Relaxed structures: Pd3Sn

In Pd3Sn, every Sn atom was replaced by Mg or Ti. Each began in the structure of Pd3Sn, and the atoms and the lattice relaxed within its symmetry.

Pd3Ti (Pm-3m), held on the lattice of Pd3Sn, relaxed in PBEsol (VASP):
{"group": "Pm-3m", "cell": {"a": 3.974}, "sites": [["Pd", "3c", 0, 0.5, 0.5], ["Ti", "1a", 0, 0, 0]]}

Pd3Ti (Pm-3m), held on the lattice of Pd3Sn, relaxed in PBE (GPAW):
{"group": "Pm-3m", "cell": {"a": 4.038}, "sites": [["Pd", "3c", 0, 0.5, 0.5], ["Ti", "1a", 0, 0, 0]]}
